Trigonal TaNb2Co9 from first principles

The starting structure is a calculated one from the Open Quantum Materials Database.

Method
PBEsol: plane-wave DFT, gave the structure
HSE06: hybrid DFT, at the PBEsol geometry
MACE-MPA-0: machine-learned potential, relaxed for itself
r2SCAN: meta-GGA DFT, relaxed for itself

Computing times, on virtual CPUs of a shared AMD EPYC server
Method | k-points | One run
PBEsol | 7×7×7 | 46 s on 1 CPU
r2SCAN | 7×7×7 | 42 s on 1 CPU
HSE06 | 7×7×7 | 60 s on 12 CPUs
MACE-MPA-0 | n/a | under 1 s on 1 CPU
PBEsol+DMFT (w2dynamics) | 8×8×8 | not given
One run is the wall time to compute the 12-atom cell from scratch, at fixed geometry with those k-points, plus any analysis of its bands, orbitals and charges, which differs between methods. DMFT's k-points and times are for primitive cells, which can have fewer atoms, and one run covers its bands and all the iterations of its loop.

The properties listed below are for a state with no moment on Co. HSE06 tends to make a metal's bands too wide and its moments too large, so a GGA is often nearer to measurement. The density of states is a broadened average over interpolated bands, and can be 20% or more from the value at the Fermi level itself.

Structure
The crystal is trigonal (R-3m). Its primitive cell in POSCAR format:
TaNb2Co9
1.0
-5.0924 0 0
2.5462 -4.4101 0
2.5462 1.47 6.1668
Co Nb Ta
9 2 1
Direct
0.5 0 0
0 0.5 0
0.5 0.5 0
0.9557 0.7138 0.6695
0.0443 0.2862 0.3305
0.9557 0.2419 0.6695
0.0443 0.7581 0.3305
0.4275 0.7138 0.6695
0.5725 0.2862 0.3305
0.437 0.2185 0.6554
0.563 0.7815 0.3446
0 0 0

Properties
Property | PBEsol | HSE06 | MACE-MPA-0 | r2SCAN
Formation energy (eV/atom) | −0.240 | n/a | −0.172 | −0.033
Volume per atom (Å³) | 11.54 | n/a | 12.20 | 11.67
Bulk modulus (GPa) | 268 | n/a | 232 | 264
Density of states within 0.4 eV of E_F (states/eV per atom) | 1.09 | 0.43 | n/a | 0.88
Shear modulus (GPa) | 138 | n/a | 98 | 139
Debye temperature from elasticity (K) | 527 | n/a | 449 | 529
Highest phonon at Γ (cm⁻¹) | 297 | n/a | 263 | 297

It has no band gap in PBEsol, and the states at the Fermi level are mainly Co d. It has none in HSE06 either. Dynamical mean-field theory (PBEsol+DMFT in w2dynamics; U = 7.3 eV and J = 0.88 eV on Co d; U = 3 eV and J = 0.48 eV on Nb d) describes the paramagnet at 600 K. Such results depend on U and J. The paramagnet is a Fermi liquid. It has a mass enhancement of 1.5 and no large unscreened d moment.

Stability
At 0 K, PBEsol finds no imaginary vibration at the zone centre.